Relaxed structures: AlAs

The amount of Zn in AlAs was varied, by putting it in place of one Al atom in cells of 36, 16 and 8 atoms. In each cell the atoms and the lattice relaxed.

Zn substituting for Al in AlAs (P63mc), 5.56% Zn, relaxed in LDA (VASP):
{"group": "R3m", "cell": {"a": 11.913, "c": 19.7}, "sites": [["Al", "3a", 0, 0, 0.1108], ["Al", "3a", 0, 0, 0.7774], ["Al", "9b", 0.11, 0.22, 0.2768], ["Al", "9b", 0.1106, 0.5553, 0.611], ["Al", "9b", 0.1107, 0.5553, 0.2765], ["Al", "18c", 0.0012, 0.3359, 0.111], ["As", "3a", 0, 0, 0.3204], ["As", "3a", 0, 0, 0.653], ["As", "3a", 0, 0, 0.9863], ["As", "9b", 0.1096, 0.2192, 0.4864], ["As", "9b", 0.1103, 0.5552, 0.8191], ["As", "9b", 0.1107, 0.5554, 0.4864], ["As", "18c", 0.0002, 0.3341, 0.9865], ["Zn", "3a", 0, 0, 0.4425]]}

Zn substituting for Al in AlAs (P63mc), 12.5% Zn, relaxed in LDA (VASP):
16
Lattice="3.9556 -0.0053 -6.5557 -3.9556 -0.0053 -6.5557 3.9556 6.8904 0.0056" pbc="T T T"
As 0.006 2.293 -10.662
As 1.978 5.731 -10.653
Al 1.978 1.121 -9.819
Al 3.972 4.584 -9.806
As -1.978 1.109 -7.384
As 1.978 1.144 -7.366
As 0.029 4.599 -7.368
As 3.927 4.599 -7.368
Al -0.023 2.303 -6.562
Al 3.979 2.303 -6.562
Al 5.933 5.723 -6.551
Zn 1.978 5.748 -6.513
As -0.006 2.298 -4.106
As 1.978 5.743 -4.108
Al 1.978 1.146 -3.27
Al 3.939 4.59 -3.251

Zn substituting for Al in AlAs (P63mc), 25% Zn, relaxed in LDA (VASP):
8
Lattice="-1.9685 -3.4095 0 -1.9685 3.4095 0 0 0 -13.2299" pbc="T T T"
Al -1.968 -1.137 -13.215
As -1.968 -1.137 -10.768
Al -1.968 1.137 -9.895
As -1.968 1.137 -7.467
Zn -1.968 -1.137 -6.56
As -1.968 -1.137 -4.161
Al -1.968 1.137 -3.297
As -1.968 1.137 -0.837
